Relaxed structures: In2ClI

In In2ClI, every In atom was replaced by Li, Cu or Tl. Each began in the structure of In2ClI, and the atoms and the lattice relaxed within its symmetry.

In2ClI (Amm2), unstable to distortion according to a learned potential, relaxed in LDA (SIESTA):
{"group": "Amm2", "cell": {"a": 4.493, "b": 4.546, "c": 11.845}, "sites": [["Cl", "2b", 0.5, 0, 0.1526], ["I", "2a", 0, 0, 0.8576], ["In", "2a", 0, 0, 0.5965], ["In", "2b", 0.5, 0, 0.3933]]}

Li2ClI (Amm2), unstable to distortion according to a learned potential, relaxed in LDA (SIESTA):
{"group": "Amm2", "cell": {"a": 3.825, "b": 3.768, "c": 12.475}, "sites": [["Cl", "2b", 0.5, 0, 0.8564], ["I", "2a", 0, 0, 0.1189], ["Li", "2a", 0, 0, 0.3532], ["Li", "2b", 0.5, 0, 0.6715]]}

Cu2ClI (Amm2), unstable to distortion according to a learned potential, relaxed in LDA (SIESTA) (doubtful: it relaxed to a cell whose proportions differ from the given one's by over 8%):
{"group": "Amm2", "cell": {"a": 3.888, "b": 3.833, "c": 9.802}, "sites": [["Cl", "2b", 0.5, 0, 0.8456], ["Cu", "2a", 0, 0, 0.4224], ["Cu", "2b", 0.5, 0, 0.601], ["I", "2a", 0, 0, 0.1309]]}

Tl2ClI (Amm2), unstable to distortion according to a learned potential, relaxed in LDA (SIESTA):
{"group": "Amm2", "cell": {"a": 4.815, "b": 4.43, "c": 12.025}, "sites": [["Cl", "2b", 0.5, 0, 0.8596], ["I", "2a", 0, 0, 0.1311], ["Tl", "2a", 0, 0, 0.3956], ["Tl", "2b", 0.5, 0, 0.6137]]}

Li2ClI (Amm2), held on the lattice of In2ClI, relaxed in LDA (SIESTA):
{"group": "Amm2", "cell": {"a": 4.492, "b": 4.548, "c": 11.841}, "sites": [["Cl", "2b", 0.5, 0, 0.1437], ["I", "2a", 0, 0, 0.8765], ["Li", "2a", 0, 0, 0.645], ["Li", "2b", 0.5, 0, 0.3349]]}
